Relaxed structures: NbW3Mo2

Films of NbW3Mo2 were cut with (001), (010) or (110) faces. Each has the bulk's composition, and bare surfaces. Indices refer to the conventional cell of the ordered crystal (Imma). The in-plane lattice was held at the bulk's, and all atoms relaxed.

The (001) surface of NbW3Mo2 (Imma), 9.0 Å film, relaxed in r2SCAN:
24
Lattice="9.555 0 0 0 4.4912 0 0 0 19.7508" pbc="T T F"
Nb 7.166 0 6.47
W 0.83 0 6.62
W 3.948 0 6.62
W 2.389 2.246 6.594
Mo 5.489 2.246 6.556
Mo 8.844 2.246 6.556
W 0.79 2.246 8.732
W 3.987 2.246 8.732
Nb 7.166 2.246 8.708
W 2.389 0 8.772
Mo 5.555 0 8.755
Mo 8.778 0 8.755
Mo 0.777 0 10.996
Mo 4 0 10.996
W 7.166 0 10.979
Nb 2.389 2.246 11.043
W 5.568 2.246 11.019
W 8.765 2.246 11.019
W 5.607 0 13.131
W 8.725 0 13.131
Mo 0.711 2.246 13.195
Mo 4.066 2.246 13.195
W 7.166 2.246 13.157
Nb 2.389 0 13.281

The (001) surface of NbW3Mo2 (Imma), 9.0 Å film, relaxed in PBEsol:
24
Lattice="9.4974 0 0 0 4.4658 0 0 0 19.7508" pbc="T T F"
Nb 7.123 0 6.496
W 0.819 0 6.634
W 3.93 0 6.634
W 2.374 2.233 6.605
Mo 5.462 2.233 6.581
Mo 8.784 2.233 6.581
W 0.787 2.233 8.743
W 3.962 2.233 8.743
Nb 7.123 2.233 8.719
W 2.374 0 8.779
Mo 5.525 0 8.761
Mo 8.721 0 8.761
Mo 0.777 0 10.99
Mo 3.972 0 10.99
W 7.123 0 10.972
Nb 2.374 2.233 11.032
W 5.535 2.233 11.008
W 8.711 2.233 11.008
W 5.568 0 13.116
W 8.678 0 13.116
W 7.123 2.233 13.146
Mo 0.713 2.233 13.17
Mo 4.035 2.233 13.17
Nb 2.374 0 13.255

The (010) surface of NbW3Mo2 (Imma), 9.5 Å film, relaxed in r2SCAN:
24
Lattice="4.4912 0 0 0 9.0101 0 0 0 20.9576" pbc="T T F"
W 0 1.449 6.58
W 2.246 3.056 6.58
Mo 0 5.434 6.618
Mo 2.246 8.082 6.618
Nb 2.246 5.633 8.013
Nb 0 7.882 8.013
W 2.246 1.086 8.121
W 0 3.419 8.121
W 0 1.135 9.728
W 2.246 3.37 9.728
Mo 0 5.632 9.718
Mo 2.246 7.883 9.718
Mo 2.246 1.127 11.24
Mo 0 3.378 11.24
W 2.246 5.64 11.23
W 0 7.875 11.23
W 0 5.591 12.837
W 2.246 7.924 12.837
Nb 0 1.128 12.944
Nb 2.246 3.377 12.944
Mo 2.246 0.929 14.34
Mo 0 3.577 14.34
W 2.246 5.954 14.378
W 0 7.561 14.378

The (010) surface of NbW3Mo2 (Imma), 9.5 Å film, relaxed in PBEsol:
24
Lattice="4.4658 0 0 0 8.959 0 0 0 20.9576" pbc="T T F"
W 0 1.429 6.601
W 2.233 3.05 6.601
Mo 0 5.439 6.653
Mo 2.233 8 6.653
Nb 2.233 5.603 8.038
Nb 0 7.836 8.038
W 2.233 1.074 8.134
W 0 3.405 8.134
W 0 1.129 9.721
W 2.233 3.351 9.721
Mo 0 5.601 9.714
Mo 2.233 7.837 9.714
Mo 2.233 1.122 11.243
Mo 0 3.358 11.243
W 2.233 5.608 11.236
W 0 7.83 11.236
W 0 5.554 12.824
W 2.233 7.885 12.824
Nb 0 1.123 12.919
Nb 2.233 3.356 12.919
Mo 2.233 0.959 14.305
Mo 0 3.52 14.305
W 2.233 5.909 14.356
W 0 7.53 14.356
